Relaxed structures: BaCaTi2O6

In BaCaTi2O6, every Ti atom was replaced by Nb, Sn or Hf. Each began in the structure of BaCaTi2O6, and the atoms and the lattice relaxed within its symmetry.

BaCaSn2O6 (P4mm), held on the lattice of BaCaTi2O6, relaxed in PBE (VASP):
{"group": "P4mm", "cell": {"a": 5.546, "c": 4.241}, "sites": [["Ba", "1b", 0.5, 0.5, 0.4232], ["Ca", "1a", 0, 0, 0.3284], ["O", "2c", 0, 0.5, 0.4293], ["O", "4d", 0.2442, 0.2442, 0.9626], ["Sn", "2c", 0, 0.5, 0.9096]]}
